Trigonal B7As3Sb4 from first principles

B7As3Sb4 was modelled from Ga7As3Sb4 (R3; itself made from GaSb by substitution) by replacing Ga by B.

We optimised the atoms and lattice with plane-wave r2SCAN in VASP, keeping the symmetry. We then ran the hybrid HSE06 (VASP) on the result. For comparison we relaxed it with PBEsol (VASP) and the machine-learned potential PET-MAD-S 1.6.

Computing times, on virtual CPUs of a shared AMD EPYC server
Method | k-points | One run
r2SCAN (VASP) | 4×4×4 | not given
r2SCAN (GPAW) | 4×4×4 | 8.6 min on 8 CPUs
PBEsol (VASP) | 4×4×4 | not given
HSE06 (VASP) | 2×2×2 | not given
HSEsol (VASP) | 2×2×2 | not given
PET-MAD-S 1.6 | n/a | under 1 s on 1 CPU
One run is the wall time to compute the 14-atom cell from scratch, at fixed geometry with those k-points, plus any analysis of its bands, orbitals and charges, which differs between methods.

Spin-orbit coupling is left out of the properties listed below, though the crystal holds Sb. A review of the runs doubts the band gap from r2SCAN (VASP), PBEsol (VASP), HSE06 (VASP) and HSEsol (VASP), as the k-points may have missed a band edge, or a crossing of bands.

Trigonal, R3 (No. 146, hexagonal axes), with a = 9.455 Å, c = 8.758 Å
B 9b (0.4237, 0.2982, 0.133), 9b (0.1512, 0.4415, 0.155), 3a (0, 0, 0.136)
As 9b (0.0994, 0.6233, 0.227)
Sb 3a (0, 0, 0.882), 9b (0.2391, 0.0485, 0.230)

At 0 K, PET-MAD-S 1.6 finds no imaginary vibration at the zone centre. In r2SCAN it is unstable against its elements.

Band gap (eV): r2SCAN gives 1.15, HSE06 gives 1.59, PBEsol gives 0.92
Formation energy (eV/atom): r2SCAN gives 0.178, PBEsol gives 0.235, PET-MAD-S 1.6 gives 0.162
Volume per atom (Å³): r2SCAN gives 16.14, PBEsol gives 15.97, PET-MAD-S 1.6 gives 16.05
Bulk modulus (GPa): PET-MAD-S 1.6 gives 116
Harmonic-mean hole mass (m_e): r2SCAN gives 0.21, PBEsol gives 0.23

In r2SCAN the gap is indirect; the valence edge is mainly B p and Sb p.